Cubic MoCu2Al from first principles

MoCu2Al was derived from NiCu2Al (F-43m; itself made from Cu3Al by substitution) by replacing Ni by Mo.

Method
We optimised the atoms and lattice with plane-wave PBE in GPAW, keeping the symmetry. For comparison we relaxed it with the machine-learned potential SevenNet-0 and LAK (VASP).

Computing times, on virtual CPUs of a shared server
Method | k-points | One run
PBE (GPAW) | 10×10×10 | 93 s on 2 CPUs
LAK (VASP) | 10×10×10 | not given
SevenNet-0 | n/a | under 1 s on 1 CPU
One run is the wall time to compute the 4-atom cell from scratch, at fixed geometry with those k-points, plus any analysis of its bands, orbitals and charges, which differs between methods.

The plasma energy is the unscreened one, from the bands' slopes on the Fermi surface, which was sampled on a fine grid of its own, and not on the k-mesh. It is not the plasmon's energy, which is shifted by transitions between bands. Among metals that have been measured, Drude fits to optical data mostly come within 10% of such values for simple and noble metals. They are up to about 40% lower for transition metals and their compounds, and lower still for strongly correlated ones. Bulk MoCu2Al was computed with parallel spins. At its relaxed geometry under PBE, one antiparallel start ends about 40 meV per magnetic atom higher, and no other order was tried.

Properties
Method | Formation energy (eV/atom) | Spin moment per atom (μB) | Volume per atom (Å³) | Drude plasma energy (mean over directions), in eV
PBE | 0.169 | 0.36 | 13.87 | 3.88
SevenNet-0 | 0.030 | n/a | 13.51 | n/a
LAK | n/a | 0.57 | n/a | n/a

It has no band gap in PBE, and the states at the Fermi level are mainly Mo d and Cu d.

Stability
At 0 K, SevenNet-0 finds no imaginary vibration in a supercell of 32 atoms. In PBE it is unstable against its elements.

Structure
Cubic, F-43m (No. 216), with a = 6.055 Å
Al 4a (0, 0, 0)
Mo 4c (1/4, 1/4, 1/4)
Cu 4b (0, 0, 1/2), 4d (1/4, 1/4, 3/4)